TaNb2Mo3Al2 (C2)

TaNb2Mo3Al2 was derived from Ta3Mo3Al2 (R32; itself made from Nb3Mo3Al2 by substitution) by replacing 66.7% of the Ta by Nb in an ordered pattern.

We optimised the atoms and lattice with plane-wave PBEsol in Quantum ESPRESSO, keeping the symmetry. For comparison we relaxed it with the machine-learned potential PET-MAD-S 1.6.

Computing times, on virtual CPUs of a shared server
Method | k-points | One run
PBEsol (Quantum ESPRESSO) | 7×7×7 | 2.8 min on 8 CPUs
r2SCAN (VASP) | 7×7×7 | not given
PET-MAD-S 1.6 | n/a | under 1 s on 1 CPU
One run is the wall time to compute the 8-atom cell from scratch, at fixed geometry with those k-points, plus any analysis of its bands, orbitals and charges, which differs between methods.

The density of states is a broadened average over interpolated bands, and can be 20% or more from the value at the Fermi level itself.

data_TaNb2Mo3Al2
_symmetry_space_group_name_H-M 'C2'
_symmetry_Int_Tables_number 5
_cell_length_a 7.09
_cell_length_b 7.106
_cell_length_c 5.047
_cell_angle_alpha 90
_cell_angle_beta 90.23
_cell_angle_gamma 90
loop_
_atom_site_label
_atom_site_fract_x
_atom_site_fract_y
_atom_site_fract_z
Al1 0.2477 0.0001 0.2462
Mo1 0 0.7492 0
Mo2 0.1253 0.1248 0.7483
Ta1 0 0.7529 0.5
Nb1 0.1261 0.374 0.2486

Property | PBEsol | PET-MAD-S 1.6
Formation energy (eV/atom) | −0.223 | −0.264
Volume per atom (Å³) | 15.89 | 16.24
Bulk modulus (GPa) | n/a | 174
Density of states within 0.4 eV of E_F (states/eV per atom) | 0.83 | n/a

It has no band gap in PBEsol, and the states at the Fermi level are mainly Mo d and Nb d.

At 0 K, PET-MAD-S 1.6 finds no imaginary vibration in a supercell of 64 atoms.